Tetragonal VMoPd from first principles

The starting structure is a calculated one from the Alexandria database (agm005703203).

Method
Our DFT code relaxed the cell in r2SCAN, with our DFT code's soft PAW datasets, plane waves to 500 eV, Gaussian smearing of 0.1 eV. That geometry also served for RPA@r2SCAN (VASP). A copy was also relaxed with the hybrid HSE06 (our DFT code) and PBEsol (our DFT code).

Computing times, on virtual CPUs of a shared AMD EPYC server
Method | k-points | One run
r2SCAN (our DFT code) | 11×11×4 | 40 s on 1 CPU
r2SCAN (VASP) | 11×11×4 | not given
PBEsol (our DFT code) | 11×11×4 | 27 s on 1 CPU
SCAN (VASP) | 11×11×4 | not given
rMS-RPBEl (VASP) | 11×11×4 | not given
HSE06 (our DFT code) | 9×9×3 | 59 s on 2 CPUs
RPA@r2SCAN (VASP) | n/a | not given
One run is the wall time to compute the 6-atom cell from scratch, at fixed geometry with those k-points, plus any analysis of its bands, orbitals and charges, which differs between methods. The RPA's time for a cell covers about twenty starts of its program, on the primitive cell and several k-meshes, which count as one run.

The RPA's numerical error is about 5 meV per atom in a crystal with a clear gap and 15 in one without, or at times three times that, so it doesn't resolve smaller differences. HSE06 tends to make a metal's bands too wide and its moments too large, so a GGA is often nearer to measurement. The density of states is a broadened average over interpolated bands, and can be 20% or more from the value at the Fermi level itself.

Structure
{"space_group": "P4/nmm (No. 129, origin choice 1)", "abc_angstrom": [3.117, 3.117, 9.015], "angles": [90, 90, 90], "sites": [["V", "2c", 0.5, 0, 0.2432], ["Mo", "2c", 0, 0.5, 0.4145], ["Pd", "2c", 0, 0.5, 0.0952]]}

Properties
Property | Method and value
Formation energy (eV/atom) | r2SCAN gives −0.159, HSE06 gives −0.195, PBEsol gives −0.156, RPA@r2SCAN gives −0.181
Volume per atom (Å³) | r2SCAN gives 14.60, HSE06 gives 14.45, PBEsol gives 14.31
Bulk modulus (GPa) | PBEsol gives 232
Density of states at E_F (states/eV per atom) | r2SCAN gives 0.87, HSE06 gives 0.68, PBEsol gives 0.91
Shear modulus (GPa) | PBEsol gives 80
Debye temperature from elasticity (K) | PBEsol gives 393
Highest phonon at Γ (cm⁻¹) | r2SCAN gives 265, PBEsol gives 270

It has no band gap in r2SCAN. It has none in HSE06 either.

Stability
At 0 K, r2SCAN finds no imaginary vibration at the zone centre, though HSE06 finds it unstable against strain.